La2PtSi6 (Amm2)

The starting structure is that of Tb2PtGe6 (Amm2), with Ge replaced by Si and Tb replaced by La.

The geometry is from PBEsol (VASP, 450 eV cutoff) under symmetry constraints. Values from the machine-learned potential PET-OMat-S follow a separate relaxation.

Computing times, on virtual CPUs of a shared server
Method | k-points | One run
PBEsol (VASP) | 8×8×8 | 3.2 min on 4 CPUs
PET-OMat-S | n/a | under 1 s on 1 CPU
One run is the wall time to compute the 9-atom cell from scratch, at fixed geometry with those k-points, plus any analysis of its bands, orbitals and charges, which differs between methods.

A machine-learned potential finds that this structure, once disturbed, distorts and gains at least 20 meV per atom. The density of states is a broadened average over interpolated bands, and can be 20% or more from the value at the Fermi level itself. The k-mesh alone can make changes of about 3% in the density of states, so its trend here is hardly resolved.

Orthorhombic, Amm2 (No. 38), with a = 4.091 Å, b = 3.985 Å, c = 22.061 Å
Si 2b (1/2, 0, 0.4954), 2b (1/2, 0, 0.3891), 2a (0, 0, 0.9936), 2a (0, 0, 0.8872), 2a (0, 0, 0.6655), 2a (0, 0, 0.2262)
La 2b (1/2, 0, 0.7814), 2b (1/2, 0, 0.1139)
Pt 2a (0, 0, 0.5546)

Property | PBEsol | PET-OMat-S
Formation energy (eV/atom) | −0.586 | −0.526
Volume per atom (Å³) | 19.98 | 20.63
Density of states at E_F (states/eV per atom) | 0.36 | n/a

It has no band gap in PBEsol.

At 0 K, PET-OMat-S finds it unstable, with imaginary vibration at the zone centre (down to 194i cm⁻¹).